Relaxed structures from a DFT study of interstitial C in Y3Al5O12 (Ia-3d)

They can include metastable forms and reference structures, such as a clean host or a free molecule. Learned potentials proposed many of the starting structures, and made any amorphous part.

A periodic cell (Al20CO48Y12, charge -2), relaxed in HSE06:
81
Lattice="6.0052 6.0052 -6.0052 6.0052 6.0052 6.0052 6.0052 -6.0052 -6.0052" pbc="T T T"
O 11.674 0.647 -10.2
Al 9.007 -2.953 -8.964
Al 10.542 0.03 -8.993
Al 8.992 3.031 -8.964
O 13.174 2.488 -8.679
O 9.394 1.241 -8.394
Al 11.996 3.055 -7.498
O 8.486 3.397 -7.176
O 7.828 -0.344 -6.529
O 6.557 -4.175 -6.378
O 11.407 1.846 -6.353
O 12.598 4.259 -6.372
Al 9.035 -1.487 -5.963
Al 6.009 0.033 -5.977
Al 12.007 0.041 -5.983
Y 9 1.567 -5.989
Y 15.03 4.444 -6.049
Al 9.034 4.601 -5.926
O 7.635 5.59 -5.702
O 6.614 1.838 -5.603
O 10.225 -0.314 -5.388
O 13.803 6.374 -5.393
O 8.424 -2.66 -4.771
O 14.342 2.674 -4.664
O 9.631 3.428 -4.749
Y 5.965 -3.008 -4.499
Al 5.998 3.07 -4.492
Y 12.017 3.082 -4.474
O 9.337 6.409 -4.275
O 6.371 -0.552 -4.194
O 12.365 0.656 -4.201
O 11.725 5.406 -4.163
O 8.633 1.321 -3.622
O 15.405 4.818 -3.554
O 4.793 2.44 -3.352
O 7.219 3.68 -3.352
O 13.206 8.437 -3.348
Al 8.949 -2.75 -2.971
Y 4.492 0.003 -2.974
Al 7.471 0.15 -3.023
Y 10.493 0.07 -3.012
Al 9.01 3.089 -2.972
Y 13.531 6.019 -2.98
Al 10.486 6.086 -2.977
Y 7.619 6.146 -2.925
O 4.783 -2.368 -2.65
O 10.796 2.451 -2.619
O 13.228 3.656 -2.563
O 8.592 -1.045 -2.444
O 2.619 1.227 -2.4
O 9.55 7.628 -2.356
O 9.404 4.805 -2.246
O 6.358 0.69 -1.786
O 5.655 5.448 -1.762
O 11.749 6.543 -1.751
Y 6.004 3.045 -1.485
Al 11.986 3.066 -1.477
Y 11.972 9.051 -1.484
O 8.386 2.644 -1.193
O 3.625 3.399 -1.186
C 9.658 8.602 -1.209
O 4.255 -0.357 -0.678
O 10.198 0.399 -0.612
O 7.769 6.386 -0.509
O 11.404 4.24 -0.306
Y 2.927 1.467 -0.064
Al 5.999 0.037 0.034
Al 11.95 0.016 -0.027
Al 8.985 1.505 0.016
Y 8.997 4.523 0.022
Al 8.974 7.515 0.168
O 5.427 1.82 0.383
O 6.606 4.242 0.377
O 11.364 10.275 0.407
O 10.195 6.333 0.706
O 9.588 2.647 1.229
Al 5.996 3.04 1.513
O 8.607 4.805 2.436
O 4.765 3.718 2.556
Al 7.475 6.021 3.017
O 6.274 5.417 4.148

A periodic cell (Al20CO48Y12), relaxed in HSE06:
81
Lattice="6.0052 6.0052 -6.0052 6.0052 6.0052 6.0052 6.0052 -6.0052 -6.0052" pbc="T T T"
O 11.643 0.604 -10.252
Al 10.494 -0.019 -9.075
Al 9.068 2.948 -8.996
O 13.252 2.394 -8.653
O 9.383 1.181 -8.418
Al 12.056 2.992 -7.503
O 8.419 3.334 -7.206
O 7.805 -0.352 -6.609
O 6.601 -4.225 -6.394
O 11.4 1.817 -6.371
O 12.622 4.242 -6.378
Al 9.015 -1.496 -6.014
Al 6.007 -0.003 -6.002
Y 9.03 1.491 -5.973
Al 9.002 4.499 -6.019
Y 14.992 4.476 -5.975
Al 6.01 5.998 -6.006
O 6.604 1.784 -5.634
O 10.243 -0.367 -5.418
O 7.801 5.644 -5.426
O 13.794 6.371 -5.401
O 8.412 -2.628 -4.802
O 14.385 2.588 -4.806
O 9.578 3.389 -4.779
Y 6.017 -3.008 -4.513
Al 5.992 2.996 -4.51
Y 11.855 3.222 -4.505
O 6.385 -0.602 -4.218
O 11.625 5.471 -4.212
O 12.111 1.193 -3.738
O 8.637 1.209 -3.592
O 15.353 4.775 -3.641
O 9.381 7.236 -3.625
O 4.776 2.389 -3.385
O 7.203 3.604 -3.378
O 13.224 8.405 -3.375
Y 4.551 -0.009 -3.017
Al 7.5 -0.001 -3.006
Al 8.965 3.032 -2.966
Al 14.98 2.975 -3.016
Y 7.52 6.01 -3.045
Al 10.492 6.038 -2.979
Y 13.508 6.014 -2.985
Y 10.428 0.008 -2.873
O 13.193 3.635 -2.654
O 4.853 -2.453 -2.639
O 10.656 2.541 -2.507
O 8.617 -1.217 -2.385
O 9.351 4.825 -2.409
O 2.689 1.174 -2.342
O 5.622 5.375 -1.875
O 6.375 0.611 -1.795
O 11.642 6.614 -1.779
Y 5.996 2.975 -1.522
Al 11.993 3.013 -1.501
Y 12.012 8.991 -1.501
O 8.344 2.633 -1.196
O 3.586 3.375 -1.232
O 9.625 8.653 -1.216
O 7.846 6.363 -0.761
O 4.228 -0.388 -0.6
O 10.203 0.344 -0.608
O 11.427 4.23 -0.342
Al 5.982 5.978 -0.198
Al 6.008 0.033 -0.013
Y 3.018 1.509 -0.006
Al 8.993 1.5 -0.009
Y 8.995 4.497 0.009
Al 9.005 7.489 -0.036
O 6.612 4.157 0.293
O 5.383 1.793 0.355
O 11.401 10.218 0.37
O 10.205 6.359 0.603
O 9.634 2.607 1.196
Al 6.006 3.007 1.488
C 6.754 6.352 1.542
O 8.802 4.687 2.492
O 4.798 3.626 2.632
Al 3.011 3.003 2.991
Al 7.67 5.843 3.156
O 6.378 5.336 4.231

A periodic cell (Al20CO48Y12, charge +4), relaxed in DD-RSH-CAM:
81
Lattice="6.0052 6.0052 -6.0052 6.0052 6.0052 6.0052 6.0052 -6.0052 -6.0052" pbc="T T T"
O 11.628 0.625 -10.241
Al 10.482 0.067 -9.057
Al 9.102 -2.694 -8.844
O 13.232 2.407 -8.636
O 9.348 1.252 -8.405
Al 12.032 2.994 -7.51
O 8.325 3.688 -7.313
O 7.824 -0.346 -6.617
O 6.654 -4.246 -6.411
O 12.599 4.239 -6.368
O 11.443 1.799 -6.332
Al 11.954 -0.038 -6.185
Y 15.026 4.601 -6.076
Y 8.987 1.501 -6.002
Al 17.973 6.015 -5.973
Al 9.007 -1.46 -5.946
Al 9.011 4.582 -5.944
O 6.577 1.796 -5.641
O 10.254 -0.313 -5.39
O 7.782 5.675 -5.386
O 13.785 6.398 -5.432
O 9.554 3.377 -4.838
O 8.405 -2.582 -4.745
Y 6.041 -3.017 -4.532
Al 5.949 2.997 -4.494
Y 11.77 3.226 -4.539
O 11.573 5.459 -4.266
O 6.391 -0.588 -4.232
O 12.616 0.689 -4.152
O 8.662 1.211 -3.623
O 15.323 4.869 -3.649
O 9.344 7.226 -3.546
O 7.171 3.556 -3.364
O 4.658 2.451 -3.346
O 13.211 8.467 -3.336
Y 4.594 -0.031 -3.111
Y 13.459 6.123 -3.051
Al 8.957 -2.966 -2.982
Al 7.526 0.016 -3.021
Y 10.515 -0.005 -2.984
Al 8.96 2.976 -2.998
Y 7.466 5.963 -3.032
Al 10.471 5.998 -2.994
O 4.823 -2.445 -2.655
O 10.811 2.395 -2.677
O 13.265 3.532 -2.724
O 8.658 -1.174 -2.381
O 9.356 4.764 -2.448
O 5.56 5.393 -1.858
O 6.359 0.607 -1.828
O 11.62 6.592 -1.807
Y 6.023 2.978 -1.486
Al 12.047 2.964 -1.531
Y 11.842 8.92 -1.455
O 8.386 2.629 -1.233
O 3.553 3.348 -1.133
O 9.519 8.672 -1.125
O 4.076 -0.266 -0.74
O 7.761 6.288 -0.666
O 10.197 0.368 -0.623
O 11.465 4.19 -0.404
Al 9.021 7.353 -0.155
Al 6.032 0.061 -0.049
Al 8.996 1.502 -0.046
Y 9.038 4.446 -0.047
Al 12.04 5.966 -0.032
Y 3.051 1.547 0.226
O 5.415 1.799 0.377
O 6.541 4.248 0.364
O 11.336 10.214 0.404
O 10.226 6.325 0.545
O 9.642 2.587 1.149
O 8.233 8.104 1.372
Al 5.984 3.031 1.518
C 7.689 7.219 2.156
O 8.753 4.675 2.34
O 4.749 3.578 2.655
Al 9.112 2.923 2.872
O 8.293 6.954 3.242
Al 7.814 5.121 3.694
O 6.238 5.303 4.27

A periodic cell (Al20CO48Y12, charge +3, net moment 1 μB), relaxed in DD-RSH-CAM:
81
Lattice="6.0052 6.0052 -6.0052 6.0052 6.0052 6.0052 6.0052 -6.0052 -6.0052" pbc="T T T"
O 11.624 0.598 -10.221
Al 10.476 0.032 -9.033
Al 9.029 -2.799 -8.906
O 13.236 2.418 -8.641
O 9.34 1.236 -8.403
Al 12.026 2.999 -7.514
O 8.334 3.719 -7.332
O 7.819 -0.347 -6.612
O 6.622 -4.243 -6.39
O 11.406 1.805 -6.365
O 12.597 4.229 -6.367
Al 11.981 -0.006 -6.119
Y 15.013 4.575 -6.061
Al 9.005 -1.476 -5.975
Y 8.997 1.492 -6
Al 17.969 6.006 -5.965
Al 9.02 4.579 -5.945
O 6.595 1.804 -5.65
O 10.241 -0.324 -5.397
O 7.787 5.674 -5.388
O 13.782 6.381 -5.43
O 8.411 -2.588 -4.758
O 9.562 3.371 -4.835
O 14.25 2.26 -4.643
Y 6.022 -3.014 -4.522
Al 5.956 2.988 -4.491
Y 11.824 3.159 -4.52
O 11.575 5.443 -4.258
O 6.39 -0.583 -4.227
O 12.539 0.782 -4.219
O 8.663 1.212 -3.617
O 15.325 4.827 -3.632
O 9.354 7.229 -3.56
O 4.677 2.421 -3.35
O 7.171 3.565 -3.363
O 13.214 8.445 -3.339
Y 4.574 -0.004 -3.116
Al 8.971 -2.963 -2.986
Al 7.526 0.015 -3.014
Y 10.545 0.02 -3
Al 8.962 2.983 -2.987
Y 7.477 5.982 -3.004
Al 10.475 5.996 -2.993
Y 13.46 6.079 -3.043
O 4.819 -2.449 -2.657
O 10.783 2.409 -2.652
O 13.223 3.589 -2.688
O 8.666 -1.174 -2.383
O 9.348 4.772 -2.444
O 6.357 0.606 -1.826
O 5.572 5.399 -1.822
O 11.627 6.588 -1.805
Y 6.009 2.991 -1.487
Al 12.029 2.97 -1.52
Y 11.86 8.929 -1.471
O 8.375 2.634 -1.219
O 3.529 3.324 -1.173
O 9.537 8.666 -1.144
O 4.119 -0.271 -0.695
O 7.771 6.327 -0.671
O 10.195 0.355 -0.615
O 11.452 4.194 -0.387
Al 9.012 7.399 -0.091
Al 6.013 0.044 -0.045
Al 8.989 1.494 -0.042
Y 9.016 4.46 -0.02
Al 12.035 5.969 -0.028
Y 3.043 1.543 0.209
O 5.413 1.805 0.376
O 6.562 4.25 0.375
O 11.345 10.204 0.404
O 10.241 6.34 0.541
O 9.636 2.575 1.154
Al 5.998 3.027 1.518
C 7.801 7.084 1.98
O 8.756 4.652 2.342
O 4.761 3.581 2.648
Al 9.1 2.921 2.884
O 8.297 6.977 3.238
Al 7.819 5.187 3.672
O 6.243 5.307 4.268

A periodic cell (Al20CO48Y12, charge +2), relaxed in DD-RSH-CAM:
81
Lattice="6.0052 6.0052 -6.0052 6.0052 6.0052 6.0052 6.0052 -6.0052 -6.0052" pbc="T T T"
O 11.667 0.601 -10.255
Al 10.523 0.016 -9.062
Al 9.004 -2.948 -8.981
O 13.216 2.448 -8.718
O 9.424 1.247 -8.448
Al 12.05 3.04 -7.534
O 8.489 3.41 -7.264
O 7.945 -0.347 -6.627
O 6.584 -4.184 -6.38
O 11.567 1.811 -6.363
O 12.622 4.266 -6.406
Al 6.273 -0.017 -6.073
Al 9.112 -1.494 -6.031
Y 9.108 1.538 -6.043
Al 9.035 4.531 -6.027
Y 14.995 4.546 -5.959
O 6.754 1.783 -5.656
O 7.815 5.661 -5.468
O 10.295 -0.345 -5.373
O 13.839 6.389 -5.423
O 8.448 -2.609 -4.854
O 9.62 3.387 -4.824
O 14.256 2.812 -4.684
Y 5.979 -3.012 -4.523
Al 6.032 2.986 -4.545
Y 11.944 3.192 -4.467
O 6.336 -0.497 -4.258
O 11.664 5.458 -4.242
O 8.699 1.204 -3.602
O 15.39 4.82 -3.633
O 9.374 7.228 -3.564
O 4.803 2.407 -3.416
O 7.239 3.585 -3.394
O 13.277 8.451 -3.408
Al 3.064 -2.987 -3.06
Al 8.948 -2.984 -3.138
Y 7.511 5.962 -3.059
Al 7.532 0.02 -3.04
Y 10.508 -0.017 -2.981
Al 9.018 2.993 -3.032
Al 10.539 6.021 -3.007
Y 13.565 6.047 -3.048
Y 4.557 0.001 -2.874
O 4.825 -2.383 -2.652
O 10.836 2.398 -2.655
O 13.21 3.689 -2.573
O 8.666 -1.226 -2.447
O 2.683 1.23 -2.402
O 9.422 4.781 -2.446
O 6.428 0.611 -1.8
O 5.579 5.36 -1.847
O 11.746 6.518 -1.808
Y 6.014 2.99 -1.529
Al 12.008 3.045 -1.492
Y 12.206 9.051 -1.497
O 8.45 2.658 -1.227
O 3.647 3.368 -1.229
O 9.091 8.388 -0.993
O 7.683 6.147 -0.741
O 4.243 -0.347 -0.618
O 10.229 0.352 -0.63
C 10.196 7.899 -0.536
O 11.42 4.298 -0.341
Y 9.047 4.468 -0.111
Al 5.966 5.875 -0.109
Al 6.038 0.037 -0.015
Al 12.024 0.023 -0.024
Y 3.007 1.512 -0.028
Al 9.039 1.509 -0.03
O 9.957 6.915 0.29
O 11.459 10.231 0.317
O 5.404 1.775 0.359
O 6.529 4.162 0.369
Al 8.095 7.378 0.392
O 9.65 2.652 1.161
Al 5.978 2.966 1.519
O 6.767 6.675 1.572
O 8.771 4.861 2.307
O 4.774 3.508 2.74
Al 7.605 6.008 2.975
O 6.405 5.453 4.114

A periodic cell (Al20CO48Y12, charge +1, net moment 1 μB), relaxed in DD-RSH-CAM:
81
Lattice="6.0052 6.0052 -6.0052 6.0052 6.0052 6.0052 6.0052 -6.0052 -6.0052" pbc="T T T"
O 11.629 0.576 -10.255
Al 10.465 -0.033 -9.092
Al 9.033 2.979 -9.01
O 13.235 2.413 -8.668
O 9.341 1.172 -8.486
Al 12.029 3.029 -7.551
O 8.415 3.361 -7.208
O 7.775 -0.361 -6.614
O 11.28 1.848 -6.533
O 6.595 -4.232 -6.387
O 12.676 4.194 -6.366
Al 11.888 0.006 -6.207
Al 8.966 -1.486 -5.977
Y 8.975 1.5 -6.024
Al 9.013 4.49 -5.995
Y 15.036 4.556 -6.041
O 6.561 1.789 -5.641
O 10.179 -0.349 -5.448
O 7.817 5.649 -5.436
O 13.804 6.367 -5.411
O 8.41 -2.637 -4.779
O 9.548 3.357 -4.773
O 14.05 2.134 -4.707
O 12.122 0.829 -4.57
Y 6.014 -3.016 -4.536
Al 5.975 3.007 -4.514
Y 11.792 3.165 -4.547
O 6.403 -0.583 -4.232
O 11.638 5.43 -4.189
O 15.332 4.713 -3.658
O 8.657 1.209 -3.593
O 9.372 7.218 -3.54
O 4.737 2.436 -3.398
O 7.192 3.572 -3.369
O 13.216 8.434 -3.368
Al 8.987 -2.992 -2.993
Y 4.59 -0.044 -3.012
Al 7.529 0.005 -3.013
Y 10.52 0.007 -3.03
Al 8.98 2.99 -2.978
Y 7.492 5.974 -3.043
Al 10.495 6 -2.969
Y 13.495 5.992 -2.993
Al 3.037 3.005 -2.807
O 4.838 -2.399 -2.693
O 10.785 2.412 -2.635
O 13.251 3.576 -2.638
O 8.668 -1.196 -2.411
O 9.358 4.781 -2.415
O 2.912 1.185 -2.101
O 5.582 5.373 -1.882
O 6.389 0.584 -1.797
O 11.634 6.61 -1.786
Y 6.001 2.99 -1.504
Al 12.021 2.979 -1.518
Y 12.025 8.993 -1.502
O 8.385 2.638 -1.204
O 3.633 3.419 -1.146
O 9.53 8.658 -1.12
O 7.735 6.313 -0.71
O 10.195 0.36 -0.614
O 4.286 -0.452 -0.521
O 11.431 4.197 -0.38
Al 8.956 7.392 -0.088
Al 6.032 0.001 -0.004
Al 12.011 0.012 -0.006
Al 8.995 1.505 -0.007
Y 8.963 4.471 0.021
Al 11.996 5.988 -0.015
Y 3.117 1.495 0.112
O 11.418 10.229 0.345
O 5.439 1.789 0.377
O 6.55 4.246 0.355
O 10.178 6.322 0.557
O 9.588 2.638 1.192
Al 6.004 3.027 1.509
C 7.308 7.109 1.947
O 8.723 4.755 2.538
O 4.784 3.587 2.664
Al 7.77 5.972 3.357
O 6.368 5.42 4.207

A periodic cell (Al20CO48Y12, net moment 2 μB), relaxed in DD-RSH-CAM:
81
Lattice="6.0052 6.0052 -6.0052 6.0052 6.0052 6.0052 6.0052 -6.0052 -6.0052" pbc="T T T"
O 11.637 0.603 -10.251
Al 10.489 -0.002 -9.072
Al 9.033 2.978 -9.001
O 13.229 2.413 -8.66
O 9.372 1.2 -8.437
Al 12.031 2.99 -7.505
O 8.425 3.346 -7.202
O 7.785 -0.349 -6.607
O 6.579 -4.221 -6.401
O 11.427 1.795 -6.353
O 12.606 4.23 -6.384
Al 8.984 -1.503 -6.034
Y 9.005 1.493 -5.991
Al 9.009 4.5 -6.008
Y 15.005 4.484 -5.987
Al 18.004 5.997 -5.996
O 6.58 1.784 -5.644
O 10.21 -0.371 -5.479
O 7.805 5.649 -5.432
O 13.801 6.37 -5.426
O 8.411 -2.632 -4.81
O 14.418 2.623 -4.797
O 9.589 3.378 -4.796
Y 6.005 -3.01 -4.521
Al 5.99 2.993 -4.512
Y 11.906 3.192 -4.492
O 6.381 -0.586 -4.221
O 11.637 5.449 -4.212
O 8.67 1.191 -3.603
O 15.356 4.795 -3.626
O 9.376 7.232 -3.612
O 12.409 1.226 -3.492
O 4.785 2.4 -3.381
O 7.213 3.574 -3.388
O 13.213 8.428 -3.376
Al 9.003 -3.006 -3.013
Y 4.543 -0.01 -3.023
Al 7.52 -0.005 -3.017
Y 10.499 -0.048 -2.97
Al 8.987 3.021 -2.991
Al 14.998 2.996 -3.009
Y 7.514 6.012 -3.043
Al 10.493 6.027 -2.994
Y 13.509 6.015 -2.99
O 4.825 -2.453 -2.645
O 10.699 2.571 -2.582
O 13.211 3.653 -2.637
O 8.647 -1.215 -2.416
O 9.342 4.828 -2.43
O 2.737 1.178 -2.305
O 5.619 5.389 -1.887
O 6.383 0.589 -1.807
O 11.635 6.6 -1.792
Y 6.013 2.952 -1.535
Al 11.997 3.02 -1.512
Y 11.995 8.983 -1.501
O 8.386 2.628 -1.219
O 3.585 3.373 -1.227
O 9.591 8.641 -1.215
O 7.804 6.357 -0.741
O 4.232 -0.389 -0.58
O 10.21 0.35 -0.615
O 11.425 4.224 -0.35
Al 5.961 5.937 -0.198
Al 6.014 0.018 -0.017
Y 3.037 1.51 0.009
Al 9.004 1.499 -0.019
Y 8.984 4.504 -0.021
Al 11.997 6 -0.006
Al 8.967 7.489 -0.021
O 6.596 4.151 0.255
O 5.408 1.785 0.355
O 11.395 10.21 0.38
O 10.184 6.355 0.582
O 9.591 2.636 1.191
Al 6.009 3.017 1.477
C 6.601 6.317 1.623
O 8.72 4.75 2.518
O 4.79 3.597 2.623
Al 7.644 5.901 3.274
O 6.37 5.311 4.288

A periodic cell (Al20CO48Y12, charge -1, net moment 1 μB), relaxed in DD-RSH-CAM:
81
Lattice="6.0052 6.0052 -6.0052 6.0052 6.0052 6.0052 6.0052 -6.0052 -6.0052" pbc="T T T"
O 11.657 0.627 -10.229
Al 10.517 0.029 -9.028
O 13.19 2.451 -8.698
O 9.374 1.242 -8.449
Al 12.005 3.031 -7.52
O 8.422 3.391 -7.232
O 7.813 -0.314 -6.597
O 6.561 -4.17 -6.389
O 11.391 1.843 -6.369
O 12.586 4.241 -6.375
Al 9.012 -1.452 -6.055
Al 6.019 0.048 -6.008
Al 11.96 0.008 -5.969
Y 9.009 1.537 -6.018
Al 8.999 4.541 -6.014
Y 15.014 4.453 -6.023
O 6.596 1.839 -5.652
O 7.771 5.662 -5.461
O 10.204 -0.323 -5.435
O 13.803 6.368 -5.433
O 8.372 -2.562 -4.872
O 9.587 3.402 -4.816
O 14.344 2.656 -4.715
Y 5.985 -2.962 -4.528
Al 5.981 3.041 -4.528
Y 11.979 3.061 -4.499
O 6.386 -0.56 -4.23
O 12.308 0.632 -4.16
O 11.605 5.492 -4.193
O 9.38 7.289 -3.886
O 8.64 1.27 -3.615
O 15.39 4.817 -3.614
O 4.779 2.45 -3.385
O 7.195 3.625 -3.394
O 13.232 8.447 -3.412
Al 9.036 -2.878 -3.189
Y 4.502 0.009 -3.009
Al 7.501 0.061 -3.033
Y 10.496 0.062 -2.979
Al 14.999 3.037 -3.001
Al 8.988 3.069 -3.028
Y 13.504 6.026 -3.045
Y 7.551 6.143 -2.942
Al 10.452 6.181 -2.928
O 4.787 -2.382 -2.658
O 10.779 2.471 -2.639
O 13.206 3.647 -2.625
O 8.64 -1.145 -2.474
O 9.34 4.834 -2.456
O 2.629 1.229 -2.425
O 6.364 0.615 -1.816
O 5.639 5.468 -1.804
O 11.791 6.636 -1.812
O 9.489 7.133 -1.56
Y 6.007 3.042 -1.538
Al 11.988 3.061 -1.509
Y 12.079 9.077 -1.545
C 9.562 8.493 -1.357
O 8.41 2.66 -1.227
O 3.598 3.405 -1.238
O 4.205 -0.344 -0.612
O 10.202 0.376 -0.601
O 11.404 4.271 -0.377
O 7.666 6.327 -0.352
Al 5.987 0.033 0.003
Al 12.002 0.027 0
Y 2.984 1.525 -0.048
Al 8.992 1.514 -0.02
Y 8.986 4.534 -0.02
Al 8.944 7.435 0.161
O 5.442 1.814 0.304
O 6.57 4.208 0.321
O 11.402 10.251 0.336
O 10.212 6.341 0.752
O 9.591 2.665 1.182
Al 6.015 3.014 1.449
O 8.606 4.806 2.421
O 4.835 3.701 2.527
Al 9.007 3.026 2.976
Al 7.485 6.033 3
O 6.361 5.439 4.217

A periodic cell (Al20CO48Y12, charge -2), relaxed in DD-RSH-CAM:
81
Lattice="6.0052 6.0052 -6.0052 6.0052 6.0052 6.0052 6.0052 -6.0052 -6.0052" pbc="T T T"
O 11.678 0.635 -10.195
Al 9.004 -2.953 -8.96
Al 10.541 0.03 -8.991
Al 8.994 3.03 -8.964
O 13.17 2.507 -8.682
O 9.392 1.24 -8.407
Al 11.997 3.057 -7.497
O 8.505 3.389 -7.176
O 7.827 -0.341 -6.518
O 6.547 -4.173 -6.374
O 11.422 1.85 -6.35
O 12.587 4.258 -6.368
Al 9.032 -1.485 -5.967
Al 6.005 0.032 -5.98
Al 12.007 0.039 -5.982
Y 8.998 1.566 -5.985
Y 15.037 4.442 -6.046
Al 9.034 4.598 -5.936
O 7.647 5.595 -5.73
O 6.601 1.841 -5.61
O 10.223 -0.314 -5.402
O 13.809 6.369 -5.407
O 8.434 -2.653 -4.774
O 14.355 2.675 -4.659
O 9.615 3.432 -4.749
Y 5.962 -3.011 -4.499
Al 5.997 3.066 -4.492
Y 12.018 3.084 -4.474
O 9.323 6.416 -4.267
O 6.364 -0.532 -4.194
O 12.363 0.641 -4.2
O 11.722 5.42 -4.165
O 8.635 1.319 -3.611
O 15.401 4.821 -3.534
O 4.793 2.456 -3.35
O 7.214 3.66 -3.35
O 13.205 8.451 -3.347
Al 8.951 -2.747 -2.981
Y 4.492 0 -2.97
Al 7.473 0.147 -3.027
Y 10.495 0.07 -3.015
Al 9.008 3.089 -2.972
Y 13.525 6.021 -2.976
Al 10.472 6.086 -2.984
Y 7.617 6.16 -2.905
O 4.784 -2.379 -2.648
O 10.798 2.467 -2.621
O 13.222 3.644 -2.568
O 8.598 -1.045 -2.469
O 2.621 1.223 -2.406
O 9.541 7.636 -2.363
O 9.391 4.809 -2.253
O 6.36 0.678 -1.793
O 5.655 5.463 -1.761
O 11.733 6.529 -1.754
Y 6.004 3.041 -1.487
Al 11.988 3.063 -1.476
Y 11.974 9.058 -1.485
O 8.402 2.642 -1.189
O 3.611 3.396 -1.183
C 9.644 8.592 -1.214
O 4.256 -0.352 -0.665
O 10.204 0.393 -0.595
O 7.769 6.379 -0.487
O 11.417 4.237 -0.307
Y 2.928 1.462 -0.06
Al 6.005 0.038 0.032
Al 11.961 0.012 -0.025
Al 8.989 1.502 0.016
Y 8.998 4.52 0.018
Al 8.971 7.506 0.18
O 5.451 1.82 0.381
O 6.596 4.239 0.372
O 11.382 10.273 0.406
O 10.19 6.325 0.706
O 9.577 2.648 1.226
Al 6.001 3.043 1.511
O 8.608 4.806 2.452
O 4.773 3.709 2.555
Al 7.476 6.022 3.017
O 6.273 5.433 4.145

A periodic cell (Al20CO48Y12), relaxed in DD-RSH-CAM with forces of up to 0.19 eV/Å left:
81
Lattice="6.0052 6.0052 -6.0052 6.0052 6.0052 6.0052 6.0052 -6.0052 -6.0052" pbc="T T T"
O 11.645 0.591 -10.25
Al 10.495 -0.016 -9.075
Al 9.067 2.955 -8.994
O 13.251 2.411 -8.656
O 9.379 1.183 -8.441
Al 12.054 2.996 -7.506
O 8.434 3.331 -7.198
O 7.805 -0.351 -6.6
O 6.583 -4.223 -6.392
O 11.408 1.818 -6.382
O 12.609 4.237 -6.373
Al 11.981 -0.027 -6.215
Al 9.011 -1.498 -6.018
Al 6.006 -0.003 -6.004
Y 9.028 1.487 -5.974
Al 9.004 4.498 -6.014
Y 14.987 4.473 -5.966
Al 6.012 5.997 -6.001
O 6.588 1.786 -5.638
O 10.236 -0.367 -5.446
O 7.805 5.645 -5.436
O 13.794 6.369 -5.416
O 8.425 -2.632 -4.806
O 14.412 2.584 -4.808
O 9.575 3.384 -4.782
Y 6.016 -3.008 -4.514
Al 5.995 2.996 -4.509
Y 11.846 3.214 -4.501
O 6.382 -0.585 -4.217
O 11.629 5.468 -4.209
O 12.091 1.183 -3.743
O 8.64 1.206 -3.574
O 15.353 4.78 -3.63
O 9.382 7.237 -3.611
O 4.783 2.401 -3.382
O 7.206 3.588 -3.375
O 13.219 8.418 -3.373
Y 4.552 -0.006 -3.019
Al 7.498 -0.001 -3.006
Al 8.972 3.034 -2.965
Y 7.525 6.016 -3.042
Al 10.494 6.037 -2.984
Y 13.507 6.012 -2.985
Y 10.42 0.011 -2.85
O 13.193 3.621 -2.657
O 4.855 -2.466 -2.644
O 10.665 2.565 -2.514
O 8.617 -1.214 -2.396
O 9.349 4.83 -2.426
O 2.694 1.172 -2.347
O 5.627 5.39 -1.88
O 6.373 0.595 -1.795
O 11.642 6.602 -1.784
Y 6.003 2.969 -1.523
Al 11.994 3.017 -1.501
Y 12.013 8.993 -1.503
O 8.362 2.635 -1.194
O 3.575 3.37 -1.229
O 9.614 8.659 -1.216
O 7.849 6.362 -0.758
O 4.226 -0.387 -0.583
O 10.2 0.343 -0.596
O 11.443 4.228 -0.34
Al 6.008 0.028 -0.011
Y 3.022 1.507 -0.005
Al 8.993 1.501 -0.004
Y 8.994 4.499 0.006
Al 9.01 7.489 -0.044
O 6.598 4.154 0.289
O 5.398 1.789 0.355
O 11.415 10.215 0.37
O 10.202 6.354 0.587
O 9.616 2.615 1.194
Al 6.004 3.006 1.487
C 6.732 6.348 1.548
O 8.802 4.694 2.522
O 4.798 3.614 2.633
Al 3.01 3.004 2.99
Al 8.98 8.98 2.99
Al 7.67 5.851 3.164
O 6.381 5.347 4.235
